Tetragonal Fe3CoMn2 from first principles

This crystal was built from Fe3CoNi2 (P4/mmm; itself made from NiFe by substitution) by replacing Ni by Mn.

The geometry is from PBEsol (our DFT code, 420 eV cutoff) under symmetry constraints. Values from the machine-learned potential MACE-MPA-0 follow a separate relaxation.

Computing times, on virtual CPUs of a shared Intel Xeon server
Method | k-points | One run
PBEsol (our DFT code) | 15×15×4 | 73 s on 1 CPU
MACE-MPA-0 | n/a | under 1 s on 1 CPU
PBEsol+DMFT (w2dynamics) | 20×20×4 | not given
One run is the wall time to compute the 6-atom cell from scratch, at fixed geometry with those k-points, plus any analysis of its bands, orbitals and charges, which differs between methods. DMFT's k-points and times are for primitive cells, which can have fewer atoms, and one run covers its bands and all the iterations of its loop.

The formation energy's elemental references include antiferromagnetic fcc Mn. Bulk Fe3CoMn2 was computed with parallel spins. At its relaxed geometry under PBEsol, the lower of two antiparallel starts ends within 15 meV per magnetic atom, so the true order is left open.

Property | Method and value
Formation energy (eV/atom) | MACE-MPA-0 gives 0.054
Volume per atom (Å³) | MACE-MPA-0 gives 11.12
Bulk modulus (GPa) | MACE-MPA-0 gives 116

Local-orbital PBEsol in the program CP2K has no result, as it didn't converge within the allowed steps. r2SCAN in our DFT code has no result, as it relaxes the crystal to another structure. Dynamical mean-field theory (PBEsol+DMFT in w2dynamics; U = 7.3 eV and J = 0.88 eV on Co d; U = 6.6 eV and J = 0.82 eV on Fe d; U = 6 eV and J = 0.76 eV on Mn d) describes the paramagnet at 600 K. Such results depend on U and J. The paramagnet is a Fermi liquid. It has a mass enhancement of 1.9 and unscreened d moments of up to 0.8 μB.

At 0 K, PBEsol finds no imaginary vibration at the zone centre.

The crystal is tetragonal (P4/mmm). Its primitive cell in POSCAR format:
Fe3CoMn2
1.0
2.4383 0 0
0 2.4383 0
0 0 10.4361
Fe Co Mn
3 1 2
Direct
0 0 0.8332
0 0 0.1668
0 0 0.5
0.5 0.5 0
0.5 0.5 0.3352
0.5 0.5 0.6648